Magnetic moments of TlVF4 (C2/c)

The starting structure is that of LiFeF4 (C2/c), with Fe replaced by V, and Li replaced by Tl.

Method
VASP relaxed the atoms and the lattice in PBE+U, with PBE PAW potentials (F, V_pv, Tl_d), a 520 eV cutoff, Gaussian smearing of 0.05 eV, U = 3.25 eV on V d and 5×5×4 k-points along the computed cell's own vectors. r2SCAN was run once at that geometry, with no U, from the same starting spins. The spins are collinear and spin–orbit coupling is left out, so no moment has an orbital part. An atom's moment is the part within a sphere round it, so the atoms' moments needn't add up to the cell's. In a test, such moments on V to Ni lay typically 0.2 to 0.4 μB from measured ordered moments. In a test, a search of spin orders like the one below ended with antiparallel spins for three in four known antiferromagnets, and with parallel ones for seven in eight ferromagnets.

Computing times, on virtual CPUs of a shared Intel Xeon server
Method | k-points | Work | Runs | Total CPU time
PBE+U (VASP) | 5×5×4 | 1 cell of 12 atoms, relaxed | 7 | 6.4 h
r2SCAN (VASP) | 5×5×4 | 1 cell of 12 atoms, fixed geometry | 1 | 78 min
A total includes any relaxation, mostly from another method's geometry, and further runs for band edges, spin states, other properties or references, whose cells and meshes can differ.

The atoms moved far, or the cell changed much in shape, as it relaxed. So its bonds may not be those of the starting structure. The PBE+U formation energy is against the pure elements, each relaxed by the same method but with no U on V. It includes the fitted corrections of Wang et al. (2021) that the Materials Project uses: −0.462 eV for each F and −1.700 eV for each V. In a test on known compounds, such values lay typically 0.05 eV per atom from measured enthalpies, and over 0.18 in one case of ten. It doesn't show whether the crystal is stable against other compounds.

Structure
The crystal is monoclinic, C2/c (No. 15), with a = 13.782 Å, b = 5.347 Å, c = 5.596 Å, β = 106.4°. These and the sites are of the conventional cell, and the computed one has 12 atoms.

Element | Site | Position | Spin moment in PBE+U (μB) | Spin moment in r2SCAN (μB)
F | 8f | 0.3913, 0.3416, 0.1065 | 0.00 | 0.00
F | 8f | 0.2182, 0.4558, 0.2777 | 0.00 | 0.01
V | 4c | 1/4, 1/4, 0 | 1.90 | 1.87
Tl | 4e | 0, 0.2580, 1/4 | 0.00 | 0.00

Results
Net spin moment of the 12-atom cell: PBE+U gives 4.00 μB, r2SCAN gives 4.00 μB
Formation energy: PBE+U gives −2.872 eV/atom
Volume: PBE+U gives 16.48 Å³ per atom

In PBE+U the state given has parallel spins, and a gap at the computed k-points. Its spins started with sizes of 3 μB on V. The crystal was first relaxed from a start with parallel spins, and two other patterns of signs were then tried at that geometry. The first state is the one given. The nearest other had antiparallel spins that cancel, and lay within 1 meV per atom of V of it, above or below. So small a difference leaves the true order open. The relaxation kept the symmetry of the atoms and their starting spins. Any distortions of under 0.02 Å were then averaged out.